PbSi5 (P21/m)

This crystal was built from SnGe5 (P21/m; itself made from Ge by substitution) by replacing Sn by Pb, then replacing Ge by Si.

How was it computed?
r2SCAN: meta-GGA DFT (VASP), gave the structure
HSE06: hybrid DFT (VASP), at the r2SCAN geometry
PET-OMat-S: machine-learned potential, relaxed for itself

Computing times, on virtual CPUs of a shared Intel Xeon server
Method | k-points | One run
r2SCAN (VASP) | 4×7×3 | not given
r2SCAN (GPAW) | 4×7×3 | 11 min on 8 CPUs
r2SCAN+SOC (VASP) | 4×7×3 | not given
r2SCAN-L (VASP) | 4×7×3 | not given
HSE06 (VASP) | 2×4×2 | not given
PET-OMat-S | n/a | under 1 s on 1 CPU
One run is the wall time to compute the 12-atom cell from scratch, at fixed geometry with those k-points, plus any analysis of its bands, orbitals and charges, which differs between methods.

Spin-orbit coupling is left out of the properties listed below, though the crystal holds Pb.

Where are the atoms?
The crystal is monoclinic (P21/m). Its primitive cell in extended XYZ format, in Å:
12
Lattice="0 6.9699 -0.0176 3.9965 0 0 0 0.043 -9.8131" pbc="T T T"
Si 0.999 5.044 -5.98
Si 0.999 2.965 -7.021
Si 2.997 1.975 -6.188
Si 2.997 1.969 -3.851
Si 0.999 0.605 -0.302
Si 2.997 6.408 -9.529
Si 0.999 5.038 -3.643
Si 2.997 4.048 -2.809
Si 2.997 4.042 -0.425
Si 0.999 2.971 -9.406
Pb 2.997 6.412 -6.886
Pb 0.999 0.601 -2.945

What is known of its stability?
At 0 K, PET-OMat-S finds no imaginary vibration in a supercell of 24 atoms. In r2SCAN it is unstable against its elements.

What does the calculation predict?
Method | Band gap (eV) | Formation energy (eV/atom) | Volume per atom (Å³) | Bulk modulus (GPa)
r2SCAN | 0.00 | 0.200 | 22.78 | n/a
HSE06 | 0.32 | n/a | n/a | n/a
PET-OMat-S | n/a | 0.214 | 23.24 | 68

It has no band gap in r2SCAN.